Relaxed structures: Pb2OS

In Pb2OS, every S atom was replaced by Se or Te. Each began in the structure of Pb2OS, and the atoms and the lattice relaxed within its symmetry.

Pb2OSe (P-4m2), held on the lattice of Pb2OS, relaxed in rVV10:
{"group": "P-4m2", "cell": {"a": 4.748, "c": 4.194}, "sites": [["O", "1b", 0.5, 0.5, 0], ["Pb", "2g", 0, 0.5, 0.3259], ["Se", "1a", 0, 0, 0]]}
